Computed properties of LaY2ZrO (P4/mmm)

The starting structure is a calculated one from the Alexandria database (agm001664263).

r2SCAN: meta-GGA DFT (our DFT code), gave the structure
PBEsol: plane-wave DFT (our DFT code), relaxed for itself

Computing times, on virtual CPUs of a shared Intel Xeon server
Method | k-points | One run
r2SCAN (our DFT code) | 8×8×7 | 75 s on 1 CPU
PBEsol (our DFT code) | 8×8×7 | 34 s on 1 CPU
SCAN+rVV10 (VASP) | 8×8×7 | not given
SCAN (VASP) | 8×8×7 | not given
HSE06 (our DFT code) | 7×7×6 | 93 s on 4 CPUs
One run is the wall time to compute the 5-atom cell from scratch, at fixed geometry with those k-points, plus any analysis of its bands, orbitals and charges, which differs between methods.

The plasma energy is the unscreened one, from the bands' slopes on the Fermi surface, which was sampled on a fine grid of its own, and not on the k-mesh. It is not the plasmon's energy, which is shifted by transitions between bands. Among metals that have been measured, Drude fits to optical data mostly come within 10% of such values for simple and noble metals. They are up to about 40% lower for transition metals and their compounds, and lower still for strongly correlated ones. The mean over directions is a root mean square. The resistivity is only the part that phonons cause in a perfect, ordered crystal, by the Boltzmann equation with harmonic phonons and no thermal expansion. In tests, half of 74 compounds measured 1.1 to 2 times r2SCAN's value, or 1.2 to 2.1 times PBEsol's, in part from their defects. A quarter measured more, carbides often several times as much, and a few about a third less than was computed. Oxides are less sure: in IrO₂, both functionals give only about a quarter of a clean crystal's value. With a mean free path under about 3 nm a real metal's resistivity begins to saturate. That is left out, and may be why PBEsol puts titanium's and vanadium's about 25% high. Vanadium's is 60% high in r2SCAN, which makes its coupling too strong. The mean over directions is the inverse of the mean conductivity, and is near a polycrystal's value.

Method | Formation energy (eV/atom) | Volume per atom (Å³) | Resistivity from phonons at 300 K (mean over directions), in μΩ cm | Drude plasma energy (mean over directions), in eV
r2SCAN | −1.187 | 23.80 | 61.7 | 3.54
PBEsol | −1.144 | 22.74 | 45.3 | 3.61

It has no band gap in r2SCAN, and the states at the Fermi level are mainly Zr d and Y d. It has none in HSE06 either.

At 0 K, r2SCAN finds no imaginary vibration in a supercell of 90 atoms, though the machine-learned potential SevenNet-0 finds it unstable, with imaginary vibration at the zone centre (down to 262i cm⁻¹).

The crystal is tetragonal (P4/mmm). Its primitive cell in extended XYZ format, in Å:
5
Lattice="4.7331 0 0 0 4.7331 0 0 0 5.3123" pbc="T T T"
O 0 0 2.656
Y 0 2.367 2.656
Y 2.367 0 2.656
Zr 2.367 2.367 0
La 0 0 0